Relaxed structures: BaZn2AlGe

One point defect at a time was put into BaZn2AlGe: Zn vacancy; Ge vacancy. The perfect cell has 25 atoms. Its lattice was held, and the atoms relaxed.

A neutral Zn vacancy in BaZn2AlGe (I4mm), 25-atom cell, relaxed in r2SCAN:
24
Lattice="-6.747 -2.249 5.4355 2.249 -6.747 5.4355 6.747 2.249 5.4355" pbc="T T T"
Ba 0 0 0.012
Zn -0.155 -2.259 2.705
Zn 2.235 0.031 2.721
Al 0 0 4.101
Ba 2.282 -2.259 5.327
Ba -2.238 -2.312 5.59
Ge 4.549 -4.471 6.66
Ge 0 0 6.717
Ge 4.447 -0.027 6.66
Ge -4.662 -4.501 6.796
Ge 0.164 -4.495 6.796
Zn 2.404 -4.488 8.141
Zn 0.021 -2.257 8.138
Zn 2.256 -0.145 8.122
Zn 0.014 -6.778 8.156
Zn 4.498 -2.249 8.162
Al -2.234 -6.938 9.46
Al -2.264 -2.058 9.46
Al 2.255 -2.276 9.588
Al 6.741 -2.222 9.588
Ba -0.033 -4.488 10.762
Ba 4.487 -4.435 11.026
Zn -0.007 -6.602 13.557
Zn 2.228 -4.49 13.574

A neutral Zn vacancy in BaZn2AlGe (I4mm), 25-atom cell, relaxed in PBEsol:
24
Lattice="-6.6651 -2.2217 5.381 2.2217 -6.6651 5.381 6.6651 2.2217 5.381" pbc="T T T"
Ba 0 0 0.004
Zn -0.151 -2.237 2.682
Zn 2.201 0.049 2.684
Al 0 0 4.062
Ba 2.246 -2.232 5.275
Ba -2.214 -2.268 5.524
Ge 4.488 -4.409 6.585
Ge 4.398 -0.035 6.585
Ge 0 0 6.66
Ge -4.579 -4.439 6.753
Ge 0.136 -4.448 6.753
Zn 2.237 -0.147 8.037
Zn 0.021 -6.714 8.065
Zn 2.373 -4.428 8.063
Zn 0.041 -2.224 8.058
Zn 4.443 -2.222 8.073
Al -2.216 -6.825 9.347
Al -2.228 -2.062 9.347
Al 2.239 -2.249 9.512
Al 6.648 -2.195 9.512
Ba -0.024 -4.434 10.656
Ba 4.435 -4.397 10.905
Zn -0.016 -6.518 13.418
Zn 2.181 -4.441 13.439

A neutral Zn vacancy in BaZn2AlGe (I4mm), 25-atom cell, relaxed in r2SCAN+SOC:
24
Lattice="-6.7458 -2.2486 5.4354 2.2486 -6.7458 5.4354 6.7458 2.2486 5.4354" pbc="T T T"
Ba 0 0 0.012
Zn -0.156 -2.258 2.705
Zn 2.234 0.032 2.72
Al 0 0 4.102
Ba 2.282 -2.259 5.327
Ba -2.238 -2.312 5.591
Ge 4.548 -4.47 6.659
Ge 0 0 6.717
Ge 4.447 -0.028 6.659
Ge -4.663 -4.499 6.795
Ge 0.166 -4.495 6.795
Zn 2.404 -4.487 8.141
Zn 0.021 -2.258 8.138
Zn 2.257 -0.144 8.122
Zn 0.014 -6.777 8.156
Zn 4.497 -2.249 8.162
Al -2.234 -6.937 9.46
Al -2.263 -2.057 9.46
Al 2.255 -2.275 9.588
Al 6.74 -2.222 9.588
Ba -0.033 -4.487 10.763
Ba 4.486 -4.434 11.026
Zn -0.009 -6.602 13.557
Zn 2.228 -4.488 13.574

A neutral Ge vacancy in BaZn2AlGe (I4mm), 25-atom cell, relaxed in r2SCAN:
{"group": "I4", "cell": {"a": 10.058, "c": 10.871}, "sites": [["Al", "2a", 0, 0, 0.5771], ["Al", "8c", 0.1017, 0.3024, 0.0699], ["Ba", "2a", 0, 0, 0.1814], ["Ba", "8c", 0.0959, 0.2923, 0.7107], ["Ge", "8c", 0.09, 0.2964, 0.3107], ["Zn", "4b", 0, 0.5, 0.4493], ["Zn", "8c", 0.0998, 0.809, 0.4464], ["Zn", "8c", 0.1176, 0.7641, 0.9622]]}

A neutral Ge vacancy in BaZn2AlGe (I4mm), 25-atom cell, relaxed in PBEsol:
{"group": "I4", "cell": {"a": 9.936, "c": 10.762}, "sites": [["Al", "2a", 0, 0, 0.5795], ["Al", "8c", 0.1021, 0.3024, 0.0719], ["Ba", "2a", 0, 0, 0.1842], ["Ba", "8c", 0.0969, 0.2949, 0.7072], ["Ge", "8c", 0.0928, 0.2972, 0.3134], ["Zn", "4b", 0, 0.5, 0.449], ["Zn", "8c", 0.0998, 0.8075, 0.447], ["Zn", "8c", 0.1115, 0.7751, 0.959]]}

A neutral Ge vacancy in BaZn2AlGe (I4mm), 25-atom cell, relaxed in r2SCAN+SOC:
{"group": "I4", "cell": {"a": 10.056, "c": 10.871}, "sites": [["Al", "2a", 0, 0, 0.5779], ["Al", "8c", 0.1019, 0.3024, 0.0698], ["Ba", "2a", 0, 0, 0.1812], ["Ba", "8c", 0.0959, 0.2925, 0.7107], ["Ge", "8c", 0.09, 0.2964, 0.3106], ["Zn", "4b", 0, 0.5, 0.4492], ["Zn", "8c", 0.0995, 0.8093, 0.4465], ["Zn", "8c", 0.1175, 0.7641, 0.9621]]}
